Computed properties of PbSi5 (P-1)

PbSi5 was modelled from SnSi5 (C2/m; itself made from Si by substitution) by replacing Sn by Pb.

VASP relaxed the cell in LDA, with PBE PAW potentials (Si, Pb_d), a 520 eV cutoff, Gaussian smearing of 0.1 eV. A copy was also relaxed with the machine-learned potential PET-OMat-S.

Computing times, on virtual CPUs of a shared server
Method | k-points | One run
LDA (VASP) | 6×4×6 | 4 min on 2 CPUs
PET-OMat-S | n/a | under 1 s on 1 CPU
One run is the wall time to compute the 12-atom cell from scratch, at fixed geometry with those k-points, plus any analysis of its bands, orbitals and charges, which differs between methods.

The relaxed crystal lies within 0.1 Å of the higher symmetry C2/m. In a test of crystals so near a higher symmetry, about one in twenty had stopped over 1 meV per atom short of its minimum.

data_PbSi5
_symmetry_space_group_name_H-M 'P-1'
_symmetry_Int_Tables_number 2
_cell_length_a 3.945
_cell_length_b 6.551
_cell_length_c 10.521
_cell_angle_alpha 90.34
_cell_angle_beta 100.79
_cell_angle_gamma 90
loop_
_atom_site_label
_atom_site_fract_x
_atom_site_fract_y
_atom_site_fract_z
Si1 0.2767 0.0658 0.5534
Si2 0.2735 0.4341 0.5471
Si3 0.057 0.9735 0.1142
Si4 0.6269 0.4232 0.2503
Si5 0.6149 0.0679 0.23
Pb1 0.0659 0.5777 0.1278

Property | Method and value
Formation energy (eV/atom) | LDA gives 0.209, PET-OMat-S gives 0.222
Volume per atom (Å³) | LDA gives 22.26, PET-OMat-S gives 23.22
Bulk modulus (GPa) | PET-OMat-S gives 68

It has no band gap in LDA.

At 0 K, PET-OMat-S finds no imaginary vibration in a supercell of 48 atoms. In LDA it is unstable against its elements.